Relaxed structures: Bi4AsTe4Cl

Sheets with different numbers of (100) layers were taken from layered Bi4AsTe4Cl, stacked as in the bulk. Indices refer to the conventional cell of the ordered crystal (C2/m). On the hexagonal axes of the simpler crystal in which Cl and As aren't told apart, (100) is of the type {0001}. Each sheet stands free in vacuum, and its atoms and in-plane lattice relaxed.

A sheet of Bi4AsTe4Cl (C2/m), 1 layer, relaxed in PBE+D3(BJ) (VASP):
10
Lattice="4.2663 0 0 0 7.3984 0 0 0 20.2206" pbc="T T F"
Te 0 2.476 6.497
Te 2.133 6.216 6.458
Bi 0 5.037 8.194
Bi 2.133 1.171 8.337
As 0 0 10.11
Cl 2.133 3.699 10.11
Bi 2.133 6.228 11.884
Bi 0 2.361 12.027
Te 0 4.922 13.724
Te 2.133 1.183 13.762

A sheet of Bi4AsTe4Cl (C2/m), 2 layers, relaxed in PBE+D3(BJ) (VASP):
20
Lattice="4.2807 0 0 0 7.4276 0 0 0 30.0274" pbc="T T F"
Te 2.14 6.232 6.438
Te 0 2.482 6.495
Bi 0 5.05 8.169
Bi 2.14 1.163 8.313
Cl 2.14 3.717 10.03
As 0 7.418 10.101
Bi 0 2.355 11.945
Bi 2.14 6.244 11.867
Te 2.14 1.212 13.711
Te 0 4.914 13.694
Te 2.14 3.681 16.334
Te 0 7.382 16.316
Bi 2.14 6.239 18.082
Bi 0 2.351 18.16
As 2.14 1.177 19.926
Cl 0 4.877 19.997
Bi 0 0.004 21.714
Bi 2.14 3.545 21.858
Te 2.14 6.113 23.533
Te 0 2.363 23.59
